Relaxed structures: AlGa3Sb4

One point defect at a time was put into AlGa3Sb4: Al interstitial; Li interstitial; Cu interstitial. The perfect cell has 32 atoms. Its lattice was held, and the atoms relaxed.

A neutral Al interstitial in AlGa3Sb4 (P-43m), 32-atom cell, relaxed in PBE (VASP):
{"group": "R3m", "cell": {"a": 17.593, "c": 10.773}, "sites": [["Al", "3a", 0, 0, 0.5048], ["Al", "3a", 0, 0, 0.7643], ["Al", "9b", 0.0003, 0.5001, 0.5079], ["Ga", "9b", 0.0832, 0.1663, 0.1755], ["Ga", "9b", 0.176, 0.088, 0.8438], ["Ga", "18c", 0.0833, 0.4152, 0.172], ["Sb", "3a", 0, 0, 0.2558], ["Sb", "9b", 0.0074, 0.5037, 0.2597], ["Sb", "9b", 0.0834, 0.1667, 0.9256], ["Sb", "9b", 0.1685, 0.0842, 0.5892], ["Sb", "18c", 0.0837, 0.4166, 0.9231]]}

A neutral Li interstitial in AlGa3Sb4 (P-43m), 32-atom cell, relaxed in PBE (VASP):
{"group": "R3m", "cell": {"a": 17.593, "c": 10.773}, "sites": [["Al", "3a", 0, 0, 0.4948], ["Al", "9b", 0.1669, 0.3338, 0.837], ["Ga", "9b", 0.0836, 0.1673, 0.1703], ["Ga", "9b", 0.1724, 0.0862, 0.8394], ["Ga", "18c", 0.0835, 0.4162, 0.1695], ["Li", "3a", 0, 0, 0.7599], ["Sb", "3a", 0, 0, 0.2481], ["Sb", "9b", 0.0035, 0.5017, 0.2546], ["Sb", "9b", 0.0835, 0.167, 0.9201], ["Sb", "9b", 0.166, 0.083, 0.5864], ["Sb", "18c", 0.0833, 0.4167, 0.9199]]}

A neutral Cu interstitial in AlGa3Sb4 (P-43m), 32-atom cell, relaxed in PBE (VASP):
33
Lattice="6.22 -6.22 6.22 -6.22 -6.22 -6.22 6.22 -6.22 -6.22" pbc="T T T"
Ga 0.028 -9.401 -9.269
Sb 1.593 -7.831 -7.753
Ga 3.123 -9.396 -6.194
Al 0.023 -6.299 -6.194
Sb 1.574 -10.956 -4.653
Sb -1.536 -7.854 -4.653
Sb 4.691 -7.858 -4.653
Sb 4.607 -14.045 -4.629
Sb -4.616 -4.825 -4.616
Sb 1.567 -4.736 -4.646
Ga 0.008 -9.416 -3.111
Ga 6.251 -9.398 -3.105
Ga 3.197 -6.235 -3.127
Ga 0.026 -3.176 -3.097
Ga 3.093 -12.455 -3.023
Ga -3.019 -6.327 -3.019
Sb 1.591 -7.825 -1.613
Sb 4.709 -10.941 -1.529
Sb 7.787 -7.854 -1.536
Sb -1.518 -4.711 -1.518
Sb 4.691 -4.721 -1.512
Sb 1.567 -1.638 -1.529
Ga 3.171 -9.401 0.028
Ga 9.329 -9.416 0.008
Al 0.02 -6.278 0.02
Al 6.246 -6.299 0.023
Ga 3.116 -3.178 0.031
Al 0.01 -0.085 0.01
Cu 0.753 -8.679 0.753
Sb 4.687 -7.831 1.593
Sb 1.583 -4.746 1.583
Ga 3.146 -6.273 3.146
Sb 4.699 -4.719 4.699
